LiRuO3 (R3c)

The starting structure is a calculated one from the Open Quantum Materials Database.

PBEsol: plane-wave DFT (Quantum ESPRESSO), gave the structure
MACE-MPA-0: machine-learned potential, relaxed for itself

Computing times, on virtual CPUs of a shared Intel Xeon server
Method | k-points | One run
PBEsol (Quantum ESPRESSO) | 8×8×8 | 66 s on 4 CPUs
r2SCAN (VASP) | 8×8×8 | not given
MS-PBEl (VASP) | 8×8×8 | not given
MACE-MPA-0 | n/a | under 1 s on 1 CPU
PBEsol+DMFT (w2dynamics) | 8×8×8 | not given
One run is the wall time to compute the 10-atom cell from scratch, at fixed geometry with those k-points, plus any analysis of its bands, orbitals and charges, which differs between methods. DMFT's k-points and times are for primitive cells, which can have fewer atoms, and one run covers its bands and all the iterations of its loop.

The density of states is a broadened average over interpolated bands, and can be 20% or more from the value at the Fermi level itself.

data_LiRuO3
_symmetry_space_group_name_H-M 'R3c'
_symmetry_Int_Tables_number 161
_cell_length_a 4.993
_cell_length_b 4.993
_cell_length_c 13.129
_cell_angle_alpha 90
_cell_angle_beta 90
_cell_angle_gamma 120
loop_
_atom_site_label
_atom_site_fract_x
_atom_site_fract_y
_atom_site_fract_z
Li1 0 0 0.4975
O1 0.0357 0.3366 0.2899
Ru1 0 0 0.2095

Property | PBEsol | MACE-MPA-0
Formation energy (eV/atom) | −1.377 | −1.414
Volume per atom (Å³) | 9.45 | 9.99
Bulk modulus (GPa) | n/a | 144
Density of states at E_F (states/eV per atom) | 0.58 | n/a
Shear modulus (GPa) | n/a | 67
Debye temperature from elasticity (K) | n/a | 556
Highest phonon at Γ (cm⁻¹) | 699 | 651

It has no band gap in PBEsol, and the states at the Fermi level are mainly Ru d and O p. The hybrid HSE06 in the program VASP has no result, as it failed a test of convergence. Dynamical mean-field theory (PBEsol+DMFT in w2dynamics; U = 4.8 eV and J = 0.62 eV on Ru d; a static U of 8 eV on O p) describes the paramagnet at 600 K. Such results depend on U and J, and some true Mott insulators stay metals. The paramagnet is a metal whose quasiparticles are damped, so its mass enhancement is rough. It has a mass enhancement of 1.8 and unscreened d moments of up to 0.8 μB.

At 0 K, PBEsol finds no imaginary vibration at the zone centre.